Relaxed structures: V2GaC

The crystal structure of V2GaC was changed from R3m to R-3m or P63/mmc. The composition was held, and the atoms and the lattice relaxed within each structure's symmetry.

V2GaC (R3m), relaxed in LAK (VASP):
{"group": "R3m", "cell": {"a": 2.926, "c": 19.634}, "sites": [["C", "3a", 0, 0, 0.6099], ["Ga", "3a", 0, 0, 0.4421], ["V", "3a", 0, 0, 0.0005], ["V", "3a", 0, 0, 0.219]]}

V2GaC (R-3m), relaxed in LAK (VASP):
{"group": "R-3m", "cell": {"a": 2.943, "c": 19.652}, "sites": [["C", "3b", 0, 0, 0.5], ["Ga", "3a", 0, 0, 0], ["V", "6c", 0, 0, 0.2228]]}

V2GaC (P63/mmc), relaxed in LAK (VASP):
{"group": "P6_3/mmc", "cell": {"a": 2.939, "c": 12.965}, "sites": [["C", "2a", 0, 0, 0], ["Ga", "2c", "1/3", "2/3", 0.25], ["V", "4f", "1/3", "2/3", 0.5858]]}
